Relaxed structures: BaSrTi2O6

In BaSrTi2O6, a fraction x of the Sr atoms was replaced by Ca. Every composition used one cell of 20 atoms with 2 of these sites, and the atoms and the lattice relaxed.

BaSrTi2O6 (P4/mmm), relaxed in LDA (Quantum ESPRESSO):
{"group": "P4/mmm", "cell": {"a": 3.895, "c": 7.785}, "sites": [["Ba", "1a", 0, 0, 0], ["O", "1c", 0.5, 0.5, 0], ["O", "1d", 0.5, 0.5, 0.5], ["O", "4i", 0, 0.5, 0.2584], ["Sr", "1b", 0, 0, 0.5], ["Ti", "2h", 0.5, 0.5, 0.2549]]}

BaCaTi2O6 (P4/mmm), relaxed in LDA (Quantum ESPRESSO):
{"group": "P4/mmm", "cell": {"a": 3.872, "c": 7.725}, "sites": [["Ba", "1a", 0, 0, 0], ["Ca", "1b", 0, 0, 0.5], ["O", "1c", 0.5, 0.5, 0], ["O", "1d", 0.5, 0.5, 0.5], ["O", "4i", 0, 0.5, 0.2639], ["Ti", "2h", 0.5, 0.5, 0.2578]]}
